Crystal record: FeCoB2 (Pmma)

FeCoB2 was built from NiB (Cmcm) by replacing Ni by Co, then making a 1 + 1 superlattice of Co and Fe (100) planes.

How was it computed?
The geometry is from PBE (420 eV cutoff) under symmetry constraints. Values from the machine-learned potential PET-OMat-S follow a separate relaxation.

Computing times, on virtual CPUs of a shared Intel Xeon (Granite Rapids) server
Method | k-points | One run
PBE | 12×12×5 | 2.4 min on 2 CPUs
PET-OMat-S | n/a | under 1 s on 1 CPU
One run is the wall time to compute the 8-atom cell from scratch, at fixed geometry with those k-points, plus any analysis of its bands, orbitals and charges, which differs between methods.

The density of states is a broadened average over interpolated bands, and can be 20% or more from the value at the Fermi level itself. Bulk FeCoB2 (1 + 1 superlattice) was computed with parallel spins. At its relaxed geometry under PBE, the lower of two antiparallel starts ends within 15 meV per magnetic atom, so the true order is left open.

What does the calculation predict?
Formation energy (eV/atom): PBE gives −0.366, PET-OMat-S gives −0.359
Spin moment per atom (μB): PBE gives 0.20
Volume per atom (Å³): PBE gives 7.86, PET-OMat-S gives 7.86
Bulk modulus (GPa): PET-OMat-S gives 274
Density of states within 0.4 eV of E_F (states/eV per atom): PBE gives 0.66

It has no band gap in PBE, and the states at the Fermi level are mainly Fe d and Co d. r2SCAN in a DFT program has no result, as it didn't converge within the allowed steps.

What has been measured?
A sample of this composition has been made, with a cell that fits Pnma (Abeysinghe et al., 2023).

What is known of its stability?
At 0 K, PET-OMat-S finds no imaginary vibration in a supercell of 32 atoms.

Where are the atoms?
The crystal is orthorhombic (Pmma). Its primitive cell in fractional coordinates:
a, b, c = 2.86, 3.006, 7.318 Å; α, β, γ = 90°, 90°, 90°
B 0 0.25 0.572
B 0.5 0.25 0.0723
B 0 0.75 0.428
B 0.5 0.75 0.9277
Fe 0 0.25 0.8587
Fe 0 0.75 0.1413
Co 0.5 0.25 0.3631
Co 0.5 0.75 0.6369